Relaxed structures: TiSiC2

In TiSiC2, every Ti atom was replaced by Zr, Nb or Hf. Each began in the structure of TiSiC2, and the atoms and the lattice relaxed within its symmetry.

TiSiC2 (P3m1), relaxed in r2SCAN (VASP):
{"group": "P3m1", "cell": {"a": 3.201, "c": 21.118}, "sites": [["C", "1a", 0, 0, 0.0953], ["C", "1a", 0, 0, 0.5966], ["C", "1b", "1/3", "2/3", 0.3298], ["C", "1b", "1/3", "2/3", 0.7304], ["C", "1b", "1/3", "2/3", 0.9779], ["C", "1c", "2/3", "1/3", 0.2134], ["C", "1c", "2/3", "1/3", 0.4626], ["C", "1c", "2/3", "1/3", 0.8453], ["Si", "1a", 0, 0, 0.0045], ["Si", "1b", "1/3", "2/3", 0.2418], ["Si", "1c", "2/3", "1/3", 0.1231], ["Si", "1c", "2/3", "1/3", 0.757], ["Ti", "1a", 0, 0, 0.4989], ["Ti", "1b", "1/3", "2/3", 0.6311], ["Ti", "1b", "1/3", "2/3", 0.8791], ["Ti", "1c", "2/3", "1/3", 0.3653]]}

ZrSiC2 (P3m1), unstable to distortion according to a learned potential, relaxed in r2SCAN (VASP):
{"group": "P3m1", "cell": {"a": 3.335, "c": 22.19}, "sites": [["C", "1a", 0, 0, 0.0969], ["C", "1a", 0, 0, 0.5972], ["C", "1b", "1/3", "2/3", 0.3178], ["C", "1b", "1/3", "2/3", 0.7384], ["C", "1b", "1/3", "2/3", 0.9857], ["C", "1c", "2/3", "1/3", 0.2085], ["C", "1c", "2/3", "1/3", 0.4566], ["C", "1c", "2/3", "1/3", 0.8461], ["Si", "1a", 0, 0, 0.0105], ["Si", "1b", "1/3", "2/3", 0.2347], ["Si", "1c", "2/3", "1/3", 0.1226], ["Si", "1c", "2/3", "1/3", 0.7629], ["Zr", "1a", 0, 0, 0.4971], ["Zr", "1b", "1/3", "2/3", 0.636], ["Zr", "1b", "1/3", "2/3", 0.8839], ["Zr", "1c", "2/3", "1/3", 0.357]]}

ZrSiC2 (P3m1), unstable to distortion according to a learned potential, relaxed in PBE (VASP):
{"group": "P3m1", "cell": {"a": 3.342, "c": 22.281}, "sites": [["C", "1a", 0, 0, 0.0968], ["C", "1a", 0, 0, 0.5972], ["C", "1b", "1/3", "2/3", 0.3181], ["C", "1b", "1/3", "2/3", 0.7381], ["C", "1b", "1/3", "2/3", 0.9856], ["C", "1c", "2/3", "1/3", 0.2086], ["C", "1c", "2/3", "1/3", 0.4568], ["C", "1c", "2/3", "1/3", 0.8459], ["Si", "1a", 0, 0, 0.0104], ["Si", "1b", "1/3", "2/3", 0.2348], ["Si", "1c", "2/3", "1/3", 0.1225], ["Si", "1c", "2/3", "1/3", 0.7624], ["Zr", "1a", 0, 0, 0.4974], ["Zr", "1b", "1/3", "2/3", 0.6358], ["Zr", "1b", "1/3", "2/3", 0.8841], ["Zr", "1c", "2/3", "1/3", 0.3577]]}

NbSiC2 (P3m1), relaxed in r2SCAN (VASP):
{"group": "P3m1", "cell": {"a": 3.231, "c": 21.742}, "sites": [["C", "1a", 0, 0, 0.0957], ["C", "1a", 0, 0, 0.5956], ["C", "1b", "1/3", "2/3", 0.3238], ["C", "1b", "1/3", "2/3", 0.7358], ["C", "1b", "1/3", "2/3", 0.9817], ["C", "1c", "2/3", "1/3", 0.2105], ["C", "1c", "2/3", "1/3", 0.4587], ["C", "1c", "2/3", "1/3", 0.8462], ["Nb", "1a", 0, 0, 0.4991], ["Nb", "1b", "1/3", "2/3", 0.6323], ["Nb", "1b", "1/3", "2/3", 0.8827], ["Nb", "1c", "2/3", "1/3", 0.3655], ["Si", "1a", 0, 0, 0.0078], ["Si", "1b", "1/3", "2/3", 0.2379], ["Si", "1c", "2/3", "1/3", 0.1227], ["Si", "1c", "2/3", "1/3", 0.7559]]}

NbSiC2 (P3m1), relaxed in PBE (VASP):
{"group": "P3m1", "cell": {"a": 3.237, "c": 21.848}, "sites": [["C", "1a", 0, 0, 0.0958], ["C", "1a", 0, 0, 0.5954], ["C", "1b", "1/3", "2/3", 0.324], ["C", "1b", "1/3", "2/3", 0.7352], ["C", "1b", "1/3", "2/3", 0.9816], ["C", "1c", "2/3", "1/3", 0.2106], ["C", "1c", "2/3", "1/3", 0.4589], ["C", "1c", "2/3", "1/3", 0.846], ["Nb", "1a", 0, 0, 0.4992], ["Nb", "1b", "1/3", "2/3", 0.6323], ["Nb", "1b", "1/3", "2/3", 0.883], ["Nb", "1c", "2/3", "1/3", 0.3659], ["Si", "1a", 0, 0, 0.0078], ["Si", "1b", "1/3", "2/3", 0.238], ["Si", "1c", "2/3", "1/3", 0.1227], ["Si", "1c", "2/3", "1/3", 0.7555]]}

HfSiC2 (P3m1), unstable to distortion according to a learned potential, relaxed in r2SCAN (VASP):
{"group": "P3m1", "cell": {"a": 3.321, "c": 21.922}, "sites": [["C", "1a", 0, 0, 0.0965], ["C", "1a", 0, 0, 0.5971], ["C", "1b", "1/3", "2/3", 0.3205], ["C", "1b", "1/3", "2/3", 0.7365], ["C", "1b", "1/3", "2/3", 0.9838], ["C", "1c", "2/3", "1/3", 0.2096], ["C", "1c", "2/3", "1/3", 0.4579], ["C", "1c", "2/3", "1/3", 0.8461], ["Hf", "1a", 0, 0, 0.4973], ["Hf", "1b", "1/3", "2/3", 0.635], ["Hf", "1b", "1/3", "2/3", 0.8826], ["Hf", "1c", "2/3", "1/3", 0.3585], ["Si", "1a", 0, 0, 0.0093], ["Si", "1b", "1/3", "2/3", 0.2364], ["Si", "1c", "2/3", "1/3", 0.1228], ["Si", "1c", "2/3", "1/3", 0.762]]}

HfSiC2 (P3m1), unstable to distortion according to a learned potential, relaxed in PBE (VASP):
{"group": "P3m1", "cell": {"a": 3.333, "c": 22.059}, "sites": [["C", "1a", 0, 0, 0.0965], ["C", "1a", 0, 0, 0.5971], ["C", "1b", "1/3", "2/3", 0.3202], ["C", "1b", "1/3", "2/3", 0.7365], ["C", "1b", "1/3", "2/3", 0.984], ["C", "1c", "2/3", "1/3", 0.2095], ["C", "1c", "2/3", "1/3", 0.4579], ["C", "1c", "2/3", "1/3", 0.8459], ["Hf", "1a", 0, 0, 0.4976], ["Hf", "1b", "1/3", "2/3", 0.6351], ["Hf", "1b", "1/3", "2/3", 0.883], ["Hf", "1c", "2/3", "1/3", 0.3588], ["Si", "1a", 0, 0, 0.0094], ["Si", "1b", "1/3", "2/3", 0.2361], ["Si", "1c", "2/3", "1/3", 0.1227], ["Si", "1c", "2/3", "1/3", 0.7617]]}

ZrSiC2 (P3m1), held on the lattice of TiSiC2, relaxed in r2SCAN (VASP):
{"group": "P3m1", "cell": {"a": 3.201, "c": 21.122}, "sites": [["C", "1a", 0, 0, 0.097], ["C", "1a", 0, 0, 0.5977], ["C", "1b", "1/3", "2/3", 0.3165], ["C", "1b", "1/3", "2/3", 0.7402], ["C", "1b", "1/3", "2/3", 0.987], ["C", "1c", "2/3", "1/3", 0.2081], ["C", "1c", "2/3", "1/3", 0.4561], ["C", "1c", "2/3", "1/3", 0.8462], ["Si", "1a", 0, 0, 0.0098], ["Si", "1b", "1/3", "2/3", 0.2326], ["Si", "1c", "2/3", "1/3", 0.1213], ["Si", "1c", "2/3", "1/3", 0.7622], ["Zr", "1a", 0, 0, 0.4979], ["Zr", "1b", "1/3", "2/3", 0.6377], ["Zr", "1b", "1/3", "2/3", 0.885], ["Zr", "1c", "2/3", "1/3", 0.3568]]}

ZrSiC2 (P3m1), held on the lattice of TiSiC2, relaxed in PBE (VASP):
{"group": "P3m1", "cell": {"a": 3.211, "c": 21.208}, "sites": [["C", "1a", 0, 0, 0.0969], ["C", "1a", 0, 0, 0.5978], ["C", "1b", "1/3", "2/3", 0.3167], ["C", "1b", "1/3", "2/3", 0.7401], ["C", "1b", "1/3", "2/3", 0.9869], ["C", "1c", "2/3", "1/3", 0.2081], ["C", "1c", "2/3", "1/3", 0.4564], ["C", "1c", "2/3", "1/3", 0.8459], ["Si", "1a", 0, 0, 0.0096], ["Si", "1b", "1/3", "2/3", 0.2326], ["Si", "1c", "2/3", "1/3", 0.1211], ["Si", "1c", "2/3", "1/3", 0.7616], ["Zr", "1a", 0, 0, 0.4982], ["Zr", "1b", "1/3", "2/3", 0.6376], ["Zr", "1b", "1/3", "2/3", 0.8851], ["Zr", "1c", "2/3", "1/3", 0.3574]]}
